Relaxed structures: TiV2WN4

Biaxial strain was applied to TiV2WN4 in the (001) plane. Positive strain is tensile. Indices refer to the conventional cell of the ordered crystal (Pmm2). The atoms and the rest of the lattice relaxed, so that the only stress is the imposed one.

TiV2WN4 (Pmm2), -1.6% biaxial strain in the (001) plane, relaxed in PBE (VASP):
{"group": "Pmm2", "cell": {"a": 2.773, "b": 5.369, "c": 4.905}, "sites": [["N", "2g", 0, 0.2499, 0.6681], ["N", "2h", 0.5, 0.2552, 0.1657], ["Ti", "1a", 0, 0, 0], ["V", "1b", 0, 0.5, 0.0026], ["V", "1c", 0.5, 0, 0.4997], ["W", "1d", 0.5, 0.5, 0.4968]]}

TiV2WN4 (Pmm2), -0.8% biaxial strain in the (001) plane, relaxed in PBE (VASP):
{"group": "Pmm2", "cell": {"a": 2.795, "b": 5.413, "c": 4.884}, "sites": [["N", "2g", 0, 0.2506, 0.6677], ["N", "2h", 0.5, 0.2556, 0.1656], ["Ti", "1a", 0, 0, 0.0003], ["V", "1b", 0, 0.5, 0.0028], ["V", "1c", 0.5, 0, 0.4999], ["W", "1d", 0.5, 0.5, 0.4971]]}

TiV2WN4 (Pmm2), +0.8% biaxial strain in the (001) plane, relaxed in PBE (VASP):
{"group": "Pmm2", "cell": {"a": 2.841, "b": 5.5, "c": 4.845}, "sites": [["N", "2g", 0, 0.2522, 0.6672], ["N", "2h", 0.5, 0.2562, 0.1656], ["Ti", "1a", 0, 0, 0.0005], ["V", "1b", 0, 0.5, 0.0031], ["V", "1c", 0.5, 0, 0.5], ["W", "1d", 0.5, 0.5, 0.4976]]}

TiV2WN4 (Pmm2), +1.6% biaxial strain in the (001) plane, relaxed in PBE (VASP):
{"group": "Pmm2", "cell": {"a": 2.863, "b": 5.544, "c": 4.827}, "sites": [["N", "2g", 0, 0.253, 0.667], ["N", "2h", 0.5, 0.2565, 0.1657], ["Ti", "1a", 0, 0, 0.0005], ["V", "1b", 0, 0.5, 0.0032], ["V", "1c", 0.5, 0, 0.4998], ["W", "1d", 0.5, 0.5, 0.4978]]}

TiV2WN4 (Pmm2), +1.6% biaxial strain in the (001) plane, other dimensions held, relaxed in PBE (VASP):
{"group": "Pmm2", "cell": {"a": 2.863, "b": 5.544, "c": 4.864}, "sites": [["N", "2g", 0, 0.2531, 0.6669], ["N", "2h", 0.5, 0.2567, 0.166], ["Ti", "1a", 0, 0, 0.0003], ["V", "1b", 0, 0.5, 0.0032], ["V", "1c", 0.5, 0, 0.4998], ["W", "1d", 0.5, 0.5, 0.4975]]}
